Crystal record: Zn5S2SeTe2 (C2/m)

This crystal was derived from Pb5S2SeTe2 (C2/m; itself made from PbS by substitution) by replacing Pb by Sn, then replacing Sn by Zn.

How was it computed?
r2SCAN: meta-GGA DFT (VASP), gave the structure
PBEsol: plane-wave DFT (VASP), relaxed for itself

Computing times, on virtual CPUs of a shared Intel Xeon server
Method | k-points | One run
r2SCAN (VASP) | 8×8×8 | 4.5 min on 16 CPUs
PBEsol (VASP) | 8×8×8 | 6 min on 2 CPUs
HSE06 (VASP) | 4×4×4 | 24 min on 16 CPUs
One run is the wall time to compute the 10-atom cell from scratch, at fixed geometry with those k-points, plus any analysis of its bands, orbitals and charges, which differs between methods.

A machine-learned potential finds that this structure, once disturbed, distorts and gains at least 185 meV per atom. The formation energy's elemental references include the S8 molecule. The density of states is a broadened average over interpolated bands, and can be 20% or more from the value at the Fermi level itself.

Where are the atoms?
The crystal is monoclinic (C2/m). Its primitive cell in POSCAR format:
Zn5S2SeTe2
1.0
0 -3.8223 0
-6.4523 1.9112 0.0749
-1.6661 1.9112 -8.1207
S Se Te Zn
2 1 2 5
Direct
0.2846 0.8934 0.6759
0.7154 0.1066 0.3241
0.5 0.5 0.5
0.0967 0.2962 0.8973
0.9033 0.7038 0.1027
0.1028 0.7905 0.4151
0.8972 0.2095 0.5849
0.7174 0.669 0.7659
0.5 0 0
0.2826 0.331 0.2341

What does the calculation predict?
Formation energy (eV/atom): r2SCAN gives −0.442, PBEsol gives −0.343
Volume per atom (Å³): r2SCAN gives 20.08, PBEsol gives 19.26
Density of states at E_F (states/eV per atom): r2SCAN gives 0.11, PBEsol gives 0.19

It has no band gap in r2SCAN, and the states at the Fermi level are mainly Te p and Zn s. The machine-learned potential MACE-MPA-0 has no result, as it relaxes the crystal to another structure.